MgLaAg2Hg2 (P-3m1)

MgLaAg2Hg2 was built from MgLaAu2Zn2 (P-3m1) by replacing Au by Ag, then replacing Zn by Hg.

How was it computed?
We optimised the atoms and lattice with plane-wave r2SCAN in our DFT code, keeping the symmetry. For comparison we relaxed it with the hybrid HSE06 (our DFT code), PBEsol (our DFT code) and the machine-learned potential PET-MAD-S 1.6.

Computing times, on virtual CPUs of a shared AMD EPYC server
Method | k-points | One run
r2SCAN (our DFT code) | 10×10×6 | 58 s on 1 CPU
PBEsol (our DFT code) | 10×10×6 | 45 s on 1 CPU
r2SCAN+D3(BJ) (our DFT code) | 10×10×6 | 47 s on 1 CPU
HISS (our DFT code) | 8×8×5 | 47 s on 6 CPUs
HSE06 (our DFT code) | 8×8×5 | 57 s on 6 CPUs
PET-MAD-S 1.6 | n/a | under 1 s on 1 CPU
One run is the wall time to compute the 6-atom cell from scratch, at fixed geometry with those k-points, plus any analysis of its bands, orbitals and charges, which differs between methods.

HSE06 tends to make a metal's bands too wide and its moments too large, so a GGA is often nearer to measurement. The density of states is a broadened average over interpolated bands, and can be 20% or more from the value at the Fermi level itself.

Where are the atoms?
Trigonal, P-3m1 (No. 164), with a = 4.785 Å, c = 7.028 Å
Mg 1b (0, 0, 1/2)
Hg 2d (2/3, 1/3, 0.263)
La 1a (0, 0, 0)
Ag 2d (1/3, 2/3, 0.312)

What does the calculation predict?
Property | r2SCAN | HSE06 | PBEsol | PET-MAD-S 1.6
Formation energy (eV/atom) | −0.314 | −0.337 | −0.331 | −0.303
Volume per atom (Å³) | 23.23 | 23.50 | 22.38 | 22.90
Bulk modulus (GPa) | n/a | n/a | 70 | 64
Density of states at E_F (states/eV per atom) | 0.62 | 0.53 | 0.63 | n/a
Shear modulus (GPa) | n/a | n/a | 8 | 14
Highest phonon at Γ (cm⁻¹) | 185 | 185 | 200 | 179

It has no band gap in r2SCAN. It has none in HISS or HSE06 either. Local-orbital optB88-vdW in the program CP2K has no result, as it failed a test of convergence.

What is known of its stability?
At 0 K, r2SCAN finds no imaginary vibration at the zone centre, though the hybrid HISS in our DFT code finds almost no stiffness against one strain.